Relaxed structures: SnSiGe2

Superlattices of SnSiGe2 and PbSiGe2 were built with (0001) interfaces. Each has n planes of Sn and then n of Pb, and n was varied. Each stands free: its atoms and lattice relaxed, so the two kinds of layer share one in-plane lattice. The two pure crystals are given unstrained, in the same structure.

SnPbSi2Ge4 (P3m1), 2 + 2 superlattice, relaxed in PBEsol (VASP):
{"group": "P3m1", "cell": {"a": 4.147, "c": 27.337}, "sites": [["Ge", "1a", 0, 0, 0.1414], ["Ge", "1a", 0, 0, 0.3944], ["Ge", "1a", 0, 0, 0.6414], ["Ge", "1a", 0, 0, 0.8885], ["Ge", "1b", "1/3", "2/3", 0.1136], ["Ge", "1b", "1/3", "2/3", 0.3665], ["Ge", "1b", "1/3", "2/3", 0.6134], ["Ge", "1b", "1/3", "2/3", 0.8604], ["Pb", "1b", "1/3", "2/3", 0.0142], ["Pb", "1b", "1/3", "2/3", 0.2672], ["Si", "1a", 0, 0, 0.2296], ["Si", "1a", 0, 0, 0.4829], ["Si", "1a", 0, 0, 0.73], ["Si", "1a", 0, 0, 0.9766], ["Sn", "1b", "1/3", "2/3", 0.5164], ["Sn", "1b", "1/3", "2/3", 0.7634]]}
